Crystal record: YOs (P63/mmc)

YOs was derived from YRu (P63/mmc) by replacing Ru by Os.

Structure relaxed by r2SCAN in a DFT program. Relaxed separately: the hybrid HSE06.

Computing times, on virtual CPUs of a shared AMD EPYC server
Method | k-points | One run
r2SCAN | 9×9×7 | 26 s on 1 CPU
r2SCAN+D3(BJ) | 9×9×7 | 17 s on 1 CPU
HSE06 | 7×7×6 | 44 s on 2 CPUs
HSE03 | 7×7×6 | 42 s on 2 CPUs
One run is the wall time to compute the 4-atom cell from scratch, at fixed geometry with those k-points, plus any analysis of its bands, orbitals and charges, which differs between methods.

The plasma energy is the unscreened one, from the bands' slopes on the Fermi surface, which was sampled on a fine grid of its own, and not on the k-mesh. It is not the plasmon's energy, which is shifted by transitions between bands. Among metals that have been measured, Drude fits to optical data mostly come within 10% of such values for simple and noble metals. They are up to about 40% lower for transition metals and their compounds, and lower still for strongly correlated ones. The mean over directions is a root mean square, and can be far from the value in any one direction: here the values in the basal plane and along c differ by a factor of up to 3.4. Spin-orbit coupling can matter with Os: in tests on metals with 5d elements, it lowered the plasma energy by 5% typically and 17% at most. The product ρλ of resistivity and mean free path follows from the Fermi surface alone, which was sampled on a fine grid of its own, and not on the k-mesh. It assumes one mean free path λ for all electrons, and gives neither ρ nor λ by itself. The smaller it is, the less resistivity a thin film's or wire's surfaces add. As a guide to real films it is rough: among metals that have been measured, fits to resistivity against thickness match it for some, and are larger for most, at times tenfold. The mean over directions is a harmonic one, and can be far from the value in any one direction: here the values in the basal plane and along c differ by a factor of up to 7.0. Spin-orbit coupling can matter with Os: in tests on W and Pt, it raised ρλ by 10 to 25%. HSE06 tends to make a metal's bands too wide and its moments too large, so a GGA is often nearer to measurement.

The crystal is hexagonal (P63/mmc). Its primitive cell in POSCAR format:
YOs
1.0
4.7428 0 0
-2.3714 4.1074 0
0 0 4.8196
Y Os
2 2
Direct
0.3333 0.6667 0.25
0.6667 0.3333 0.75
0 0 0
0 0 0.5

Method | Formation energy (eV/atom) | Volume per atom (Å³) | Drude plasma energy (mean over directions), in eV | Resistivity times mean free path, ρλ (mean over directions), in 10⁻¹⁶ Ω m²
r2SCAN | −0.270 | 23.47 | 5.44 | 15.4
HSE06 | −0.220 | 23.34 | n/a | n/a

It has no band gap in r2SCAN, and the states at the Fermi level are mainly Y d and Os d. It has none in HSE06 or HSE03 either.

At 0 K, r2SCAN finds no imaginary vibration at the zone centre, though PBEsol in a DFT program finds an imaginary vibration in a supercell of 108 atoms, which may only come from too few k-points.